MgMnFe4O8 (F-43m)

The starting structure is that of MnZnFe4O8 (F-43m), with Zn replaced by Mg.

VASP relaxed the atoms and the lattice in PBE+U, with PBE PAW potentials (O, Mg, Mn_pv, Fe_pv), a 520 eV cutoff, Gaussian smearing of 0.05 eV, U = 3.9 eV on Mn d, U = 5.3 eV on Fe d and 5×5×5 k-points along the computed cell's own vectors. r2SCAN was run once at that geometry, with no U, from the same starting spins. The spins are collinear and spin–orbit coupling is left out, so no moment has an orbital part. An atom's moment is the part within a sphere round it, so the atoms' moments needn't add up to the cell's. In a test, such moments on V to Ni lay typically 0.2 to 0.4 μB from measured ordered moments. In a test, a search of spin orders like the one below ended with antiparallel spins for three in four known antiferromagnets, and with parallel ones for seven in eight ferromagnets.

Computing times, on virtual CPUs of a shared Intel Xeon server
Method | k-points | Work | Runs | Total CPU time
PBE+U (VASP) | 5×5×5 | 1 cell of 14 atoms, relaxed | 7 | 25 min
r2SCAN (VASP) | 5×5×5 | 1 cell of 14 atoms, fixed geometry | 1 | 9.5 min
A total includes any relaxation, mostly from another method's geometry, and further runs for band edges, spin states, other properties or references, whose cells and meshes can differ.

The PBE+U formation energy is against the pure elements, each relaxed by the same method but with no U on Mn or Fe. It includes the fitted corrections of Wang et al. (2021) that the Materials Project uses: −0.687 eV for each O, −1.668 eV for each Mn and −2.256 eV for each Fe. In a test on known compounds, such values lay typically 0.05 eV per atom from measured enthalpies, and over 0.18 in one case of ten. It doesn't show whether the crystal is stable against other compounds.

The crystal is cubic, F-43m (No. 216), with a = 8.583 Å. These and the sites are of the conventional cell, and the computed one has 14 atoms.

Element | Site | Position | Spin moment in PBE+U (μB) | Spin moment in r2SCAN (μB)
O | 16e | 0.1369, 0.1369, 0.1369 | 0.24 | 0.28
O | 16e | 0.1150, 0.1150, 0.6150 | 0.25 | 0.32
Mg | 4d | 1/4, 1/4, 3/4 | 0.02 | 0.02
Mn | 4a | 0, 0, 0 | −4.47 | −4.27
Fe | 16e | 0.1248, 0.1248, 0.3752 | 4.29 | 4.12

Property | Method and value
Net spin moment of the 14-atom cell | PBE+U gives 15.00 μB, r2SCAN gives 15.00 μB
Formation energy | PBE+U gives −1.977 eV/atom
Volume | PBE+U gives 11.29 Å³ per atom

In PBE+U the state given has antiparallel spins that don't cancel, and a gap at the computed k-points. Its spins started with sizes of 5 μB on Mn and 5 μB on Fe. The crystal was first relaxed from a start with parallel spins, and two other patterns of signs were then tried at that geometry. The lower lay 82 meV per atom of Fe or Mn below the first state, so it was relaxed in its turn and is the one given. The first had parallel spins, with a net moment of 25.00 μB for this cell. An order that wasn't tried may lie lower. The relaxation kept the symmetry of the atoms and their starting spins. Any distortions of under 0.02 Å were then averaged out.